Relaxed structures: MgCdTe2

Films of MgCdTe2 with (010) faces were cut to different thicknesses. Each has the bulk's composition, and bare surfaces. Indices refer to the conventional cell of the ordered crystal (C2/m). On the cubic axes of the simpler crystal in which Mg and Cd aren't told apart, (010) is of the type {110}. The in-plane lattice was held at the bulk's, and all atoms relaxed.

MgCdTe2 (C2/m), relaxed in LDA (SIESTA):
{"group": "C2/m", "cell": {"a": 13.927, "b": 4.18, "c": 7.267, "beta": 99.93}, "sites": [["Cd", "4i", 0.1266, 0.5, 0.8755], ["Mg", "4i", 0.123, 0, 0.3747], ["Te", "2a", 0, 0, 0], ["Te", "2d", 0, 0.5, 0.5], ["Te", "4i", 0.2495, 0.5, 0.2552]]}

The (010) surface of MgCdTe2 (C2/m), 4.2 Å film, relaxed in r2SCAN (our DFT code):
16
Lattice="7.3851 -0.0016 0 -2.4436 13.9216 0 0 0 15.0992" pbc="T T F"
Te 1.333 3.461 6.194
Te -1.222 6.961 6.175
Te 3.609 10.459 6.194
Te 3.693 -0.001 6.262
Mg 3.637 5.168 7.118
Mg 1.305 8.752 7.118
Cd 6.042 1.688 7.217
Cd -1.1 12.232 7.217
Cd 0.121 5.272 7.882
Cd 4.82 8.648 7.882
Mg 2.527 1.791 7.982
Mg 2.415 12.129 7.982
Te 2.471 6.96 8.837
Te 0 0 8.924
Te 4.83 3.498 8.905
Te 0.111 10.422 8.905

The (010) surface of MgCdTe2 (C2/m), 4.2 Å film, relaxed in PBEsol (our DFT code):
16
Lattice="7.3123 0 0 -2.4165 13.7984 0 0 0 15.0992" pbc="T T F"
Te -1.208 6.899 6.123
Te 1.259 3.369 6.233
Te 3.636 10.429 6.233
Te 3.656 0 6.349
Mg 3.636 5.142 7.04
Mg 1.259 8.656 7.04
Cd 6.057 1.697 7.213
Cd -1.162 12.101 7.213
Cd 0.047 5.202 7.887
Cd 4.849 8.596 7.887
Mg 2.468 1.757 8.06
Mg 2.428 12.041 8.06
Te 2.448 6.899 8.75
Te 4.845 3.53 8.867
Te 0.051 10.269 8.867
Te 0 0 8.976

The (010) surface of MgCdTe2 (C2/m), 4.2 Å film, relaxed in LDA (SIESTA):
16
Lattice="7.2672 -0.0003 0 -2.4021 13.7187 0 0 0 15.0992" pbc="T T F"
Te -1.201 6.859 6.081
Te 1.222 3.317 6.256
Te 3.643 10.401 6.256
Te 3.634 0 6.433
Mg 3.656 5.12 6.972
Mg 1.21 8.599 6.972
Cd 6.061 1.694 7.21
Cd -1.196 12.025 7.21
Cd 0.005 5.165 7.889
Cd 4.86 8.553 7.889
Mg 2.411 1.739 8.127
Mg 2.454 11.979 8.127
Te 2.433 6.859 8.666
Te 4.844 3.542 8.843
Te 0.021 10.177 8.843
Te 0 0 9.018

The (010) surface of MgCdTe2 (C2/m), 6.3 Å film, relaxed in r2SCAN (our DFT code):
24
Lattice="7.3851 -0.0016 0 -2.4436 13.9216 0 0 0 17.1984" pbc="T T F"
Te 3.693 -0.001 6.455
Te 1.255 3.475 6.454
Te -1.222 6.961 6.463
Te 3.687 10.445 6.454
Cd 6.196 1.728 6.56
Cd -1.255 12.192 6.56
Mg 3.769 5.238 6.771
Mg 1.172 8.682 6.771
Te 0 0 8.599
Mg 2.435 1.698 8.599
Te 4.806 3.408 8.599
Cd -0.004 5.153 8.599
Te 2.471 6.96 8.599
Cd 4.946 8.767 8.599
Te 0.135 10.512 8.599
Mg 2.507 12.222 8.599
Mg 3.769 5.238 10.427
Mg 1.172 8.682 10.427
Cd 6.196 1.728 10.639
Cd -1.255 12.192 10.639
Te 3.693 -0.001 10.744
Te 1.255 3.475 10.745
Te -1.222 6.961 10.735
Te 3.687 10.445 10.745

The (010) surface of MgCdTe2 (C2/m), 6.3 Å film, relaxed in PBEsol (our DFT code):
24
Lattice="7.3123 0 0 -2.4165 13.7984 0 0 0 17.1984" pbc="T T F"
Te 3.656 0 6.456
Te 1.24 3.443 6.477
Te -1.208 6.899 6.502
Te 3.656 10.356 6.477
Cd 6.127 1.702 6.564
Cd -1.231 12.096 6.564
Mg 3.712 5.169 6.758
Mg 1.183 8.629 6.758
Te 0 0 8.599
Mg 2.413 1.678 8.599
Te 4.775 3.362 8.599
Cd -0.004 5.115 8.599
Te 2.448 6.899 8.599
Cd 4.899 8.683 8.599
Te 0.121 10.437 8.599
Mg 2.483 12.12 8.599
Mg 3.712 5.169 10.44
Mg 1.183 8.629 10.44
Cd 6.127 1.702 10.635
Cd -1.231 12.096 10.635
Te 3.656 0 10.743
Te 1.24 3.443 10.722
Te -1.208 6.899 10.696
Te 3.656 10.356 10.722

The (010) surface of MgCdTe2 (C2/m), 6.3 Å film, relaxed in LDA (SIESTA):
24
Lattice="7.2672 -0.0003 0 -2.4021 13.7187 0 0 0 17.1984" pbc="T T F"
Te 3.634 0 6.467
Cd 6.091 1.675 6.548
Te 1.221 3.423 6.495
Te -1.201 6.859 6.522
Te 3.644 10.296 6.495
Cd -1.226 12.043 6.548
Mg 3.686 5.119 6.737
Mg 1.179 8.599 6.737
Te 0 0 8.599
Mg 2.399 1.678 8.599
Te 4.774 3.334 8.599
Cd -0.008 5.101 8.599
Te 2.433 6.859 8.599
Cd 4.873 8.618 8.599
Te 0.091 10.385 8.599
Mg 2.466 12.041 8.599
Mg 3.686 5.119 10.461
Mg 1.179 8.599 10.461
Te 3.634 0 10.732
Cd 6.091 1.675 10.65
Te 1.221 3.423 10.704
Te -1.201 6.859 10.676
Te 3.644 10.296 10.704
Cd -1.226 12.043 10.65

The (010) surface of MgCdTe2 (C2/m), 8.4 Å film, relaxed in r2SCAN (our DFT code):
32
Lattice="7.3851 -0.0016 0 -2.4436 13.9216 0 0 0 19.2977" pbc="T T F"
Te -1.222 6.961 6.075
Te 1.298 3.386 6.227
Te 3.644 10.534 6.227
Te 3.693 -0.001 6.369
Cd 6.167 1.707 6.895
Mg 3.703 5.197 6.854
Mg 1.238 8.723 6.854
Cd -1.225 12.213 6.895
Cd 0.002 5.211 7.934
Cd 4.94 8.709 7.934
Mg 2.46 1.736 8.211
Mg 2.481 12.184 8.211
Te 2.471 6.96 8.579
Te 4.895 3.522 8.661
Te 0.046 10.398 8.661
Te 0 0 8.761
Te -1.222 6.961 10.537
Te 1.268 3.437 10.637
Te 3.674 10.483 10.637
Te 3.693 -0.001 10.719
Mg 3.703 5.223 11.087
Mg 1.239 8.697 11.087
Cd 6.162 1.748 11.364
Cd -1.22 12.172 11.364
Mg 2.46 1.762 12.444
Cd -0.003 5.252 12.403
Cd 4.945 8.668 12.403
Mg 2.481 12.158 12.444
Te 2.471 6.96 12.929
Te 4.865 3.573 13.07
Te 0.076 10.347 13.07
Te 0 0 13.223

The (010) surface of MgCdTe2 (C2/m), 8.4 Å film, relaxed in PBEsol (our DFT code):
32
Lattice="7.3123 0 0 -2.4165 13.7984 0 0 0 19.2977" pbc="T T F"
Te -1.208 6.899 6.151
Te 1.25 3.341 6.302
Te 3.646 10.458 6.302
Te 3.656 0 6.396
Cd 6.121 1.677 6.923
Mg 3.703 5.153 6.885
Mg 1.192 8.645 6.885
Cd -1.225 12.121 6.923
Cd -0.002 5.16 8.028
Cd 4.898 8.638 8.028
Mg 2.442 1.703 8.277
Mg 2.454 12.095 8.277
Te 2.448 6.899 8.616
Te 4.853 3.463 8.709
Te 0.043 10.336 8.709
Te 0 0 8.844
Te -1.208 6.899 10.453
Te 1.251 3.436 10.589
Te 3.645 10.362 10.589
Te 3.656 0 10.682
Mg 3.662 5.196 11.02
Mg 1.233 8.603 11.02
Cd 6.106 1.739 11.27
Cd -1.211 12.059 11.27
Mg 2.401 1.746 12.413
Cd -0.017 5.222 12.375
Cd 4.912 8.576 12.375
Mg 2.495 12.052 12.413
Te 2.448 6.899 12.901
Te 4.854 3.559 12.995
Te 0.042 10.24 12.995
Te 0 0 13.147

The (010) surface of MgCdTe2 (C2/m), 8.4 Å film, relaxed in LDA (SIESTA):
32
Lattice="7.2672 -0.0003 0 -2.4021 13.7187 0 0 0 19.2977" pbc="T T F"
Te -1.201 6.859 6.23
Te 1.224 3.325 6.333
Te 3.641 10.393 6.333
Te 3.634 0 6.392
Cd 6.085 1.661 6.914
Mg 3.688 5.113 6.886
Mg 1.177 8.606 6.886
Cd -1.22 12.058 6.914
Cd -0.001 5.117 8.108
Cd 4.866 8.602 8.108
Mg 2.422 1.679 8.286
Mg 2.443 12.039 8.286
Te 2.433 6.859 8.625
Te 4.822 3.415 8.73
Te 0.043 10.303 8.73
Te 0 0 8.86
Te -1.201 6.859 10.438
Te 1.244 3.444 10.568
Te 3.621 10.275 10.568
Te 3.634 0 10.672
Mg 3.644 5.18 11.011
Mg 1.221 8.539 11.011
Cd 6.067 1.742 11.19
Cd -1.202 11.976 11.19
Mg 2.378 1.746 12.411
Cd -0.019 5.198 12.384
Cd 4.884 8.52 12.384
Mg 2.487 11.972 12.411
Te 2.433 6.859 12.905
Te 4.843 3.534 12.965
Te 0.023 10.184 12.965
Te 0 0 13.068

The (010) surface of MgCdTe2 (C2/m), 10.5 Å film, relaxed in r2SCAN (our DFT code):
40
Lattice="7.3851 -0.0016 0 -2.4436 13.9216 0 0 0 21.3969" pbc="T T F"
Te 3.693 -0.001 6.399
Te 1.246 3.459 6.384
Te -1.222 6.961 6.366
Te 3.696 10.461 6.384
Cd 6.17 1.768 6.635
Cd -1.228 12.152 6.635
Mg 3.752 5.274 6.81
Mg 1.189 8.646 6.81
Mg 2.446 1.702 8.398
Cd -0.002 5.176 8.382
Cd 4.944 8.744 8.382
Mg 2.495 12.218 8.398
Te 0 0 8.549
Te 4.811 3.455 8.583
Te 2.471 6.96 8.609
Te 0.131 10.465 8.583
Te 3.693 -0.001 10.698
Cd 6.186 1.74 10.698
Te 1.23 3.465 10.698
Mg 3.732 5.227 10.698
Te -1.222 6.961 10.698
Mg 1.209 8.693 10.698
Te 3.711 10.455 10.698
Cd -1.244 12.18 10.698
Te 0 0 12.848
Te 4.811 3.455 12.814
Te 2.471 6.96 12.788
Te 0.131 10.465 12.814
Mg 2.446 1.702 12.999
Cd -0.002 5.176 13.015
Cd 4.944 8.744 13.015
Mg 2.495 12.218 12.999
Mg 3.752 5.274 14.587
Mg 1.189 8.646 14.587
Cd 6.17 1.768 14.762
Cd -1.228 12.152 14.762
Te 3.693 -0.001 14.998
Te 1.246 3.459 15.013
Te -1.222 6.961 15.03
Te 3.696 10.461 15.013

The (010) surface of MgCdTe2 (C2/m), 10.5 Å film, relaxed in PBEsol (our DFT code):
40
Lattice="7.3123 0 0 -2.4165 13.7984 0 0 0 21.3969" pbc="T T F"
Te 3.656 0 6.429
Te 1.234 3.434 6.435
Te -1.208 6.899 6.438
Te 3.662 10.364 6.435
Cd 6.095 1.739 6.659
Cd -1.2 12.06 6.659
Mg 3.683 5.195 6.809
Mg 1.213 8.604 6.809
Mg 2.427 1.689 8.445
Cd -0.002 5.139 8.429
Cd 4.897 8.659 8.429
Mg 2.469 12.11 8.445
Te 0 0 8.575
Te 4.788 3.419 8.612
Te 2.448 6.899 8.632
Te 0.107 10.379 8.612
Te 3.656 0 10.698
Cd 6.126 1.719 10.698
Te 1.224 3.45 10.698
Mg 3.689 5.181 10.698
Te -1.208 6.899 10.698
Mg 1.207 8.617 10.698
Te 3.671 10.348 10.698
Cd -1.23 12.08 10.698
Te 0 0 12.822
Te 4.788 3.419 12.785
Te 2.448 6.899 12.765
Te 0.107 10.379 12.785
Mg 2.427 1.689 12.952
Cd -0.002 5.139 12.968
Cd 4.897 8.659 12.968
Mg 2.469 12.11 12.952
Mg 3.683 5.195 14.587
Mg 1.213 8.604 14.587
Cd 6.095 1.739 14.738
Cd -1.2 12.06 14.738
Te 3.656 0 14.968
Te 1.234 3.434 14.961
Te -1.208 6.899 14.959
Te 3.662 10.364 14.961

The (010) surface of MgCdTe2 (C2/m), 10.5 Å film, relaxed in LDA (SIESTA):
40
Lattice="7.2672 -0.0003 0 -2.4021 13.7187 0 0 0 21.3969" pbc="T T F"
Te 3.634 0 6.454
Te 1.211 3.41 6.472
Te -1.201 6.859 6.482
Te 3.654 10.308 6.472
Cd 6.056 1.714 6.668
Cd -1.191 12.004 6.668
Mg 3.656 5.148 6.793
Mg 1.209 8.571 6.793
Mg 2.415 1.681 8.462
Cd -0.001 5.115 8.462
Cd 4.866 8.603 8.462
Mg 2.45 12.037 8.462
Te 0 0 8.6
Te 4.774 3.398 8.625
Te 2.433 6.859 8.63
Te 0.091 10.32 8.625
Te 3.634 0 10.698
Cd 6.084 1.71 10.698
Te 1.207 3.448 10.698
Mg 3.663 5.15 10.698
Te -1.201 6.859 10.698
Mg 1.202 8.568 10.698
Te 3.659 10.27 10.698
Cd -1.219 12.009 10.698
Te 0 0 12.797
Te 4.774 3.398 12.772
Te 2.433 6.859 12.767
Te 0.091 10.32 12.772
Mg 2.415 1.681 12.934
Cd -0.001 5.115 12.935
Cd 4.866 8.603 12.935
Mg 2.45 12.037 12.934
Mg 3.656 5.148 14.604
Mg 1.209 8.571 14.604
Cd 6.056 1.714 14.729
Cd -1.191 12.004 14.729
Te 3.634 0 14.943
Te 1.211 3.41 14.925
Te -1.201 6.859 14.915
Te 3.654 10.308 14.925
